Crystal record: LuTlSSe (P-6m2)

This crystal was derived from YTlSSe (P-6m2) by replacing Y by Lu.

Structure relaxed by r2SCAN in our DFT code. Also run on that structure: the hybrid HSE06 (our DFT code). Relaxed separately: PBEsol (our DFT code).

Computing times, on virtual CPUs of a shared AMD EPYC server
Method | k-points | One run
r2SCAN (our DFT code) | 7×7×2 | 59 s on 1 CPU
PBEsol (our DFT code) | 7×7×2 | 44 s on 1 CPU
r2SCAN+rVV10 (our DFT code) | 7×7×2 | 39 s on 1 CPU
MS-PBEl (VASP) | 7×7×2 | not given
B1WC (VASP) | 4×4×1 | not given
HSE06 (our DFT code) | 4×4×1 | 54 s on 1 CPU
HSE06+BSE (VASP) | 8×8×2 | not given
One run is the wall time to compute the 8-atom cell from scratch, at fixed geometry with those k-points, plus any analysis of its bands, orbitals and charges, which differs between methods. The time of a method with +BSE in its name includes its semilocal bands and screening, but not the run whose gap it borrows.

Spin-orbit coupling is left out of the properties listed below, though the crystal holds Tl. The formation energy's elemental references include the S8 molecule.

Property | Method and value
Band gap (eV) | r2SCAN gives 1.26, HSE06 gives 1.54, PBEsol gives 0.79
Formation energy (eV/atom) | r2SCAN gives −1.624, PBEsol gives −1.384
Volume per atom (Å³) | r2SCAN gives 26.44, PBEsol gives 25.30
Mean static permittivity | r2SCAN gives 23.0, PBEsol gives 23.4
Bulk modulus (GPa) | PBEsol gives 50
Harmonic-mean electron mass (m_e) | r2SCAN gives 0.405, PBEsol gives 0.355

In r2SCAN the gap is indirect; the valence edge is mainly Se p and S p. Excitons were added by the Bethe-Salpeter equation (HSE06+BSE, in VASP), on r2SCAN bands moved rigidly to the gap of HSE06. The equation's k-mesh and limited bands can put its refractive index 5% off, or 10% near the absorption edge. HSE06's gap is often 1 to 3 eV too narrow in a wide-gap crystal, and about 1 eV in a thin film, which puts the excitons too low by as much, and an index up to 15% too high. In HSE06+BSE, the mean refractive index at 589 nm is 3.20.

At 0 K, r2SCAN finds no imaginary vibration at the zone centre.

The crystal is hexagonal (P-6m2). Its primitive cell in JSON:
{"lattice_angstrom": [[0.0, 3.4572, 1.996], [0.0, -3.4572, 1.996], [15.3252, 0.0, 0.0]], "species": ["S", "S", "Se", "Se", "Lu", "Lu", "Tl", "Tl"], "fractional": [[0.3333, 0.6667, 0.1492], [0.3333, 0.6667, 0.8508], [0.0, 0.0, 0.3464], [0.0, 0.0, 0.6536], [0.6667, 0.3333, 0.2421], [0.6667, 0.3333, 0.7579], [0.0, 0.0, 0.0], [0.3333, 0.6667, 0.5]]}

Lu has 3 S at 2.71 and 3 Se at 2.80 Å.